Relaxed structures: HfAuAg

In HfAuAg, every Hf atom was replaced by Mg, Y, La or Er. Each began in the structure of HfAuAg, and the atoms and the lattice relaxed within its symmetry.

HfAuAg (I4mm), relaxed in PBEsol (our DFT code):
{"group": "I4mm", "cell": {"a": 3.511, "c": 8.726}, "sites": [["Ag", "2a", 0, 0, 0.6749], ["Au", "2a", 0, 0, 0.3364], ["Hf", "2a", 0, 0, 0.0024]]}

HfAuAg (I4mm), relaxed in vdW-DF (SIESTA):
{"group": "I4mm", "cell": {"a": 3.602, "c": 9.056}, "sites": [["Ag", "2a", 0, 0, 0.6734], ["Au", "2a", 0, 0, 0.3386], ["Hf", "2a", 0, 0, 0.0017]]}

MgAuAg (I4mm), relaxed in r2SCAN (VASP):
{"group": "I4mm", "cell": {"a": 3.43, "c": 8.961}, "sites": [["Ag", "2a", 0, 0, 0.6692], ["Au", "2a", 0, 0, 0.3444], ["Mg", "2a", 0, 0, 0.0001]]}

YAuAg (I4mm), relaxed in r2SCAN (VASP):
{"group": "I4mm", "cell": {"a": 3.723, "c": 9.088}, "sites": [["Ag", "2a", 0, 0, 0.674], ["Au", "2a", 0, 0, 0.3396], ["Y", "2a", 0, 0, 0.0001]]}

LaAuAg (I4mm), unstable to distortion according to a learned potential, relaxed in r2SCAN (VASP):
{"group": "I4mm", "cell": {"a": 3.895, "c": 9.484}, "sites": [["Ag", "2a", 0, 0, 0.6776], ["Au", "2a", 0, 0, 0.3364], ["La", "2a", 0, 0, 0.9998]]}

LaAuAg (I4mm), unstable to distortion according to a learned potential, relaxed in vdW-DF (SIESTA):
{"group": "I4mm", "cell": {"a": 3.966, "c": 9.741}, "sites": [["Ag", "2a", 0, 0, 0.6752], ["Au", "2a", 0, 0, 0.338], ["La", "2a", 0, 0, 0.0005]]}

ErAuAg (I4mm), spin-polarized, relaxed in r2SCAN (VASP):
{"group": "I4mm", "cell": {"a": 3.698, "c": 9.064}, "sites": [["Ag", "2a", 0, 0, 0.6738], ["Au", "2a", 0, 0, 0.3398], ["Er", "2a", 0, 0, 0.0002]]}

LaAuAg (I4mm), held on the lattice of HfAuAg, relaxed in PBEsol (our DFT code):
{"group": "I4mm", "cell": {"a": 3.51, "c": 8.726}, "sites": [["Ag", "2a", 0, 0, 0.6809], ["Au", "2a", 0, 0, 0.3301], ["La", "2a", 0, 0, 0.0027]]}

LaAuAg (I4mm), held on the lattice of HfAuAg, relaxed in r2SCAN (VASP):
{"group": "I4mm", "cell": {"a": 3.531, "c": 8.782}, "sites": [["Ag", "2a", 0, 0, 0.681], ["Au", "2a", 0, 0, 0.3302], ["La", "2a", 0, 0, 0.0025]]}
